Relaxed structures: Mg2SiO4

In Mg2SiO4, one Mg atom in 12 (site 2 of 2) was replaced by Nb or Hf. All runs used one cell of 42 atoms, in which the atoms and the lattice relaxed.

Nb substituting for Mg (site 2 of 2) in Mg2SiO4 (P-3m1), 1 in 12, spin-polarized, relaxed in HSE06:
{"group": "P-1", "cell": {"a": 7.656, "b": 7.667, "c": 7.724, "alpha": 85.25, "beta": 84.41, "gamma": 84.83}, "sites": [["Mg", "1a", 0, 0, 0], ["Mg", "1b", 0, 0, 0.5], ["Mg", "1c", 0, 0.5, 0], ["Mg", "2i", 0.1646, 0.6676, 0.6675], ["Mg", "2i", 0.3305, 0.3343, 0.8296], ["Mg", "2i", 0.3333, 0.3356, 0.3357], ["Mg", "2i", 0.3343, 0.8295, 0.3349], ["Nb", "1d", 0.5, 0, 0], ["O", "2i", 0.0708, 0.2587, 0.4486], ["O", "2i", 0.0775, 0.8822, 0.2659], ["O", "2i", 0.0856, 0.4232, 0.753], ["O", "2i", 0.1149, 0.7359, 0.9271], ["O", "2i", 0.2183, 0.5941, 0.4097], ["O", "2i", 0.2419, 0.9114, 0.5743], ["O", "2i", 0.2519, 0.0756, 0.8722], ["O", "2i", 0.2559, 0.4442, 0.0657], ["O", "2i", 0.4021, 0.5933, 0.781], ["O", "2i", 0.4063, 0.2222, 0.5959], ["O", "2i", 0.4194, 0.7383, 0.0966], ["O", "2i", 0.4525, 0.0704, 0.2764], ["Si", "2i", 0.0255, 0.6897, 0.3591], ["Si", "2i", 0.3071, 0.6377, 0.9753], ["Si", "2i", 0.3535, 0.0273, 0.6812]]}

Nb substituting for Mg (site 2 of 2) in Mg2SiO4 (P-3m1), 1 in 12, spin-polarized, relaxed in PBEsol:
{"group": "P-1", "cell": {"a": 7.673, "b": 7.677, "c": 7.712, "alpha": 84.84, "beta": 84.35, "gamma": 84.62}, "sites": [["Mg", "1a", 0, 0, 0], ["Mg", "1b", 0, 0, 0.5], ["Mg", "1c", 0, 0.5, 0], ["Mg", "2i", 0.1652, 0.6668, 0.6665], ["Mg", "2i", 0.3307, 0.3327, 0.831], ["Mg", "2i", 0.333, 0.3367, 0.3339], ["Mg", "2i", 0.3339, 0.831, 0.333], ["Nb", "1d", 0.5, 0, 0], ["O", "2i", 0.0716, 0.2588, 0.448], ["O", "2i", 0.0763, 0.8843, 0.2633], ["O", "2i", 0.0869, 0.4227, 0.7543], ["O", "2i", 0.1139, 0.7361, 0.9262], ["O", "2i", 0.2189, 0.594, 0.4087], ["O", "2i", 0.2417, 0.9107, 0.5727], ["O", "2i", 0.2519, 0.0731, 0.874], ["O", "2i", 0.2563, 0.4429, 0.0683], ["O", "2i", 0.4029, 0.592, 0.7798], ["O", "2i", 0.407, 0.2225, 0.5951], ["O", "2i", 0.4198, 0.7396, 0.0956], ["O", "2i", 0.4522, 0.0736, 0.2743], ["Si", "2i", 0.0247, 0.6902, 0.3579], ["Si", "2i", 0.3073, 0.6376, 0.975], ["Si", "2i", 0.3535, 0.0262, 0.6807]]}

Nb substituting for Mg (site 2 of 2) in Mg2SiO4 (P-3m1), 1 in 12, spin-polarized, relaxed in r2SCAN:
{"group": "P-1", "cell": {"a": 7.656, "b": 7.664, "c": 7.721, "alpha": 85.13, "beta": 84.33, "gamma": 84.76}, "sites": [["Mg", "1a", 0, 0, 0], ["Mg", "1b", 0, 0, 0.5], ["Mg", "1c", 0, 0.5, 0], ["Mg", "2i", 0.1646, 0.6677, 0.6674], ["Mg", "2i", 0.3304, 0.3343, 0.8294], ["Mg", "2i", 0.3334, 0.3357, 0.3352], ["Mg", "2i", 0.3344, 0.8293, 0.335], ["Nb", "1d", 0.5, 0, 0], ["O", "2i", 0.0712, 0.2586, 0.4483], ["O", "2i", 0.0776, 0.8827, 0.2652], ["O", "2i", 0.0856, 0.4233, 0.7531], ["O", "2i", 0.1145, 0.7361, 0.9272], ["O", "2i", 0.2186, 0.5938, 0.4098], ["O", "2i", 0.2417, 0.9113, 0.5739], ["O", "2i", 0.2513, 0.0757, 0.8717], ["O", "2i", 0.2559, 0.4434, 0.0664], ["O", "2i", 0.4023, 0.5933, 0.7807], ["O", "2i", 0.4064, 0.2232, 0.5951], ["O", "2i", 0.4194, 0.7375, 0.0971], ["O", "2i", 0.4526, 0.0706, 0.2773], ["Si", "2i", 0.0255, 0.6897, 0.3589], ["Si", "2i", 0.3071, 0.6375, 0.9755], ["Si", "2i", 0.3533, 0.0276, 0.6803]]}

Hf substituting for Mg (site 2 of 2) in Mg2SiO4 (P-3m1), 1 in 12, relaxed in HSE06:
{"group": "P-1", "cell": {"a": 7.653, "b": 7.696, "c": 7.82, "alpha": 86.41, "beta": 84.15, "gamma": 85.18}, "sites": [["Hf", "1d", 0.5, 0, 0], ["Mg", "1a", 0, 0, 0], ["Mg", "1b", 0, 0, 0.5], ["Mg", "1c", 0, 0.5, 0], ["Mg", "2i", 0.1641, 0.6705, 0.666], ["Mg", "2i", 0.3278, 0.339, 0.8271], ["Mg", "2i", 0.3305, 0.8298, 0.3354], ["Mg", "2i", 0.3322, 0.3324, 0.3353], ["O", "2i", 0.0721, 0.2615, 0.4473], ["O", "2i", 0.0733, 0.8763, 0.2702], ["O", "2i", 0.0861, 0.428, 0.7516], ["O", "2i", 0.1156, 0.7415, 0.925], ["O", "2i", 0.2185, 0.5941, 0.4081], ["O", "2i", 0.2395, 0.9134, 0.5699], ["O", "2i", 0.2557, 0.4549, 0.0607], ["O", "2i", 0.2579, 0.0797, 0.865], ["O", "2i", 0.4043, 0.596, 0.7799], ["O", "2i", 0.4076, 0.2277, 0.5924], ["O", "2i", 0.4228, 0.7505, 0.0882], ["O", "2i", 0.4593, 0.0625, 0.2782], ["Si", "2i", 0.0242, 0.686, 0.3613], ["Si", "2i", 0.3066, 0.6439, 0.9707], ["Si", "2i", 0.3511, 0.0343, 0.6723]]}

Hf substituting for Mg (site 2 of 2) in Mg2SiO4 (P-3m1), 1 in 12, relaxed in PBEsol:
{"group": "P-1", "cell": {"a": 7.688, "b": 7.719, "c": 7.795, "alpha": 85.78, "beta": 84.34, "gamma": 84.99}, "sites": [["Hf", "1d", 0.5, 0, 0], ["Mg", "1a", 0, 0, 0], ["Mg", "1b", 0, 0, 0.5], ["Mg", "1c", 0, 0.5, 0], ["Mg", "2i", 0.1638, 0.6699, 0.666], ["Mg", "2i", 0.329, 0.3395, 0.8266], ["Mg", "2i", 0.33, 0.3369, 0.3324], ["Mg", "2i", 0.3301, 0.829, 0.3358], ["O", "2i", 0.0718, 0.8795, 0.2659], ["O", "2i", 0.0728, 0.2608, 0.4473], ["O", "2i", 0.0875, 0.4273, 0.7536], ["O", "2i", 0.1147, 0.7409, 0.925], ["O", "2i", 0.2178, 0.5946, 0.4075], ["O", "2i", 0.2395, 0.9119, 0.5699], ["O", "2i", 0.2574, 0.4526, 0.0652], ["O", "2i", 0.2611, 0.0781, 0.8691], ["O", "2i", 0.4046, 0.5953, 0.7799], ["O", "2i", 0.4088, 0.2283, 0.5906], ["O", "2i", 0.4234, 0.752, 0.089], ["O", "2i", 0.457, 0.0634, 0.2723], ["Si", "2i", 0.0225, 0.6875, 0.3594], ["Si", "2i", 0.3068, 0.6434, 0.972], ["Si", "2i", 0.3518, 0.0335, 0.6717]]}

Hf substituting for Mg (site 2 of 2) in Mg2SiO4 (P-3m1), 1 in 12, relaxed in r2SCAN:
{"group": "P-1", "cell": {"a": 7.661, "b": 7.692, "c": 7.804, "alpha": 86.04, "beta": 84.13, "gamma": 85.09}, "sites": [["Hf", "1d", 0.5, 0, 0], ["Mg", "1a", 0, 0, 0], ["Mg", "1b", 0, 0, 0.5], ["Mg", "1c", 0, 0.5, 0], ["Mg", "2i", 0.1642, 0.6701, 0.6657], ["Mg", "2i", 0.3279, 0.3386, 0.8269], ["Mg", "2i", 0.3307, 0.83, 0.3351], ["Mg", "2i", 0.3317, 0.334, 0.3337], ["O", "2i", 0.0721, 0.2612, 0.4476], ["O", "2i", 0.0733, 0.8779, 0.268], ["O", "2i", 0.0863, 0.4274, 0.7523], ["O", "2i", 0.1155, 0.7407, 0.925], ["O", "2i", 0.2186, 0.5944, 0.4076], ["O", "2i", 0.2394, 0.9131, 0.5694], ["O", "2i", 0.2565, 0.4532, 0.0628], ["O", "2i", 0.258, 0.0789, 0.8654], ["O", "2i", 0.4045, 0.5952, 0.7798], ["O", "2i", 0.408, 0.2284, 0.5916], ["O", "2i", 0.423, 0.7505, 0.0878], ["O", "2i", 0.4594, 0.0633, 0.2774], ["Si", "2i", 0.024, 0.6867, 0.3603], ["Si", "2i", 0.3068, 0.643, 0.9711], ["Si", "2i", 0.3509, 0.034, 0.6715]]}
